Trigonal B5P3BiSb from first principles

B5P3BiSb was derived from B5P3AsSb (R3m; itself made from BP by substitution) by replacing As by Bi.

We optimised the atoms and lattice with plane-wave r2SCAN in our DFT code, keeping the symmetry. For comparison we relaxed it with the machine-learned potential PET-OMat-S.

Computing times, on virtual CPUs of a shared Intel Xeon server
Method | k-points | One run
r2SCAN (our DFT code) | 11×11×11 | 3.7 min on 4 CPUs
r2SCAN (VASP) | 11×11×11 | not given
OFR2 (VASP) | 11×11×11 | not given
r2SCAN+SOC (our DFT code) | 11×11×11 | 12 min on 2 CPUs
HSE06 (our DFT code) | 10×10×10 | 3.7 min on 16 CPUs
PET-OMat-S | n/a | 1.7 s on 1 CPU
One run is the wall time to compute the 10-atom cell from scratch, at fixed geometry with those k-points, plus any analysis of its bands, orbitals and charges, which differs between methods.

The formation energy's elemental references include orthorhombic P. The density of states is a broadened average over interpolated bands, and can be 20% or more from the value at the Fermi level itself.

{"space_group": "R3m (No. 160, hexagonal axes)", "abc_angstrom": [3.45, 3.45, 42.494], "angles": [90, 90, 120], "sites": [["B", "3a", 0, 0, 0.0032], ["B", "3a", 0, 0, 0.4091], ["B", "3a", 0, 0, 0.8026], ["B", "3a", 0, 0, 0.1967], ["B", "3a", 0, 0, 0.59], ["P", "3a", 0, 0, 0.4545], ["P", "3a", 0, 0, 0.8488], ["P", "3a", 0, 0, 0.243], ["Bi", "3a", 0, 0, 0.6467], ["Sb", "3a", 0, 0, 0.0554]]}

At 0 K, PET-OMat-S finds no imaginary vibration in a supercell of 40 atoms. In r2SCAN it is unstable against its elements.

Method | Formation energy (eV/atom) | Volume per atom (Å³) | Bulk modulus (GPa) | Density of states at E_F (states/eV per atom)
r2SCAN | 0.139 | 14.60 | n/a | 0.07
PET-OMat-S | 0.199 | 14.80 | 121 | n/a

It has no band gap in r2SCAN.